Computed properties of InGa3AsSb3 (Pm)

InGa3AsSb3 was built from InAl3AsSb3 (Pm; itself made from AlSb by substitution) by replacing Al by Ga.

How was it computed?
The geometry is from r2SCAN (500 eV cutoff) under symmetry constraints. Values from PBEsol and the machine-learned potential PET-MAD-S 1.6 follow a separate relaxation.

Computing times, on virtual CPUs of a shared Intel Xeon server
Method | k-points | One run
r2SCAN | 4×6×4 | 3.3 min on 2 CPUs
PBEsol | 4×6×4 | 1.7 min on 2 CPUs
r2SCAN+D3(BJ) | 4×6×4 | 2.3 min on 1 CPU
HSE06 | 2×4×2 | 3.6 min on 1 CPU
PET-MAD-S 1.6 | n/a | under 1 s on 1 CPU
One run is the wall time to compute the 8-atom cell from scratch, at fixed geometry with those k-points, plus any analysis of its bands, orbitals and charges, which differs between methods. Semilocal runs correct the energies, forces and stresses of HSE06 for a coarse k-mesh, and a single run's time leaves them out.

The hardness isn't simulated, but is estimated as 0.151 times the shear modulus, by Teter's empirical rule. In tests on known covalent crystals, that was typically within 20% of the measured hardness, and at times 50% off. It leaves out the hardening of real samples by alloying, dopants and other defects.

What does the calculation predict?
Method | Formation energy (eV/atom) | Volume per atom (Å³) | Bulk modulus (GPa) | Vickers hardness estimate (GPa)
r2SCAN | −0.241 | 28.84 | n/a | n/a
PBEsol | −0.114 | 28.51 | 51 | 4.1
PET-MAD-S 1.6 | −0.247 | 28.84 | 49 | 4.2

It has no band gap in r2SCAN. It has none in HSE06 either.

What is known of its stability?
At 0 K, r2SCAN finds no imaginary vibration at the zone centre.

Where are the atoms?
{"space_group": "Pm (No. 6)", "abc_angstrom": [7.512, 4.328, 7.525], "angles": [90, 109.42, 90], "sites": [["Ga", "1a", 0.0001, 0, 0.0001], ["Ga", "1a", 0.5084, 0, 0.4922], ["Ga", "1b", 0.9856, 0.5, 0.4942], ["As", "1b", 0.6301, 0.5, 0.3892], ["In", "1b", 0.5054, 0.5, 0.0166], ["Sb", "1a", 0.1238, 0, 0.3735], ["Sb", "1a", 0.6334, 0, 0.8652], ["Sb", "1b", 0.1131, 0.5, 0.8692]]}